Relaxed structures: In3Ga2AlSb6

In In3Ga2AlSb6, one In atom in 6 (site 1 of 3) was replaced by Sn or Hg. All runs used one cell of 24 atoms, in which the atoms and the lattice relaxed.

In3Ga2AlSb6 (P1), relaxed in PBEsol (VASP):
24
Lattice="-1.6994 -4.8759 -7.3263 3.3909 -3.8967 7.327 -11.8531 -0.0081 -0.0271" pbc="T T T"
Sb -6.026 -3.435 -4.664
Sb -1.707 -4.877 -4.593
In -11.815 -6.823 -3.674
Al -8.455 -3.904 -3.697
In -12.661 -2.437 -3.674
In -4.285 -5.374 -3.647
Sb -7.489 -8.267 -0.978
Sb -8.335 -3.88 -0.978
Sb -0.133 -6.848 -0.869
Sb -0.979 -2.462 -0.869
Sb -4.246 -5.367 -0.829
Sb -5.092 -0.981 -0.83
In -10.971 -4.386 -0.069
Ga -2.604 -7.325 0.009
Ga -6.738 -5.847 -0.005
Ga -3.45 -2.939 0.009
Ga -7.583 -1.461 -0.005
Sb -6.677 -5.837 2.697
Sb 0.839 -4.387 2.734
Sb -3.481 -2.945 2.662
Sb -7.523 -1.451 2.697
Al -5.91 -3.415 3.63
In -1.74 -4.884 3.679
In -8.426 -3.896 7.258

Sn substituting for In (site 1 of 3) in In3Ga2AlSb6 (P1), 1 in 6, relaxed in PBEsol (VASP):
24
Lattice="-1.7008 -4.9099 -7.3206 3.4159 -3.9379 7.3255 -11.8899 0.0164 -0.0375" pbc="T T T"
Sb -6.038 -3.445 -4.659
Sb -9.22 -6.354 -4.622
Sb -1.703 -4.913 -4.563
In -4.323 -5.412 -3.655
Al -8.475 -3.916 -3.704
Sb -7.461 -8.314 -0.974
Sb -8.32 -3.891 -0.994
Sb -0.148 -6.859 -0.876
Sb -0.988 -2.534 -0.865
Sb -4.226 -5.403 -0.834
Sb -5.114 -0.974 -0.834
In -10.94 -4.389 -0.061
Ga -2.627 -7.395 0.014
Ga -6.741 -5.863 -0.014
Ga -3.503 -2.95 0.013
Ga -7.608 -1.475 -0.001
Sb -6.659 -5.871 2.691
Sb -3.488 -2.967 2.672
Sb 0.84 -4.433 2.753
In -9.265 -6.341 3.619
Al -5.933 -3.435 3.621
In -10.118 -1.963 3.608
In -1.757 -4.923 3.677
Sn -8.464 -3.912 7.22

Hg substituting for In (site 1 of 3) in In3Ga2AlSb6 (P1), 1 in 6, relaxed in PBEsol (VASP):
24
Lattice="-1.6832 -4.8467 -7.2738 3.3714 -3.8903 7.2829 -11.8797 -0.0177 0.0117" pbc="T T T"
Sb -1.73 -4.859 -4.617
Sb -6.04 -3.425 -4.604
In -11.855 -6.771 -3.584
In -4.271 -5.347 -3.606
Al -8.476 -3.891 -3.639
In -12.687 -2.459 -3.596
Sb -7.494 -8.239 -0.935
Sb -8.372 -3.876 -0.926
Sb -0.134 -6.871 -0.813
Sb -4.269 -5.344 -0.792
Sb -0.979 -2.404 -0.826
Sb -5.101 -0.989 -0.798
Ga -2.614 -7.293 0.024
Ga -6.756 -5.834 0.024
In -11.019 -4.384 -0.045
Ga -3.433 -2.928 0.01
Ga -7.598 -1.456 0.019
Sb -6.725 -5.828 2.722
Sb 0.827 -4.373 2.732
Sb -3.506 -2.941 2.659
Sb -7.57 -1.462 2.719
Al -5.935 -3.41 3.637
In -1.755 -4.869 3.67
Hg -8.371 -3.873 7.185
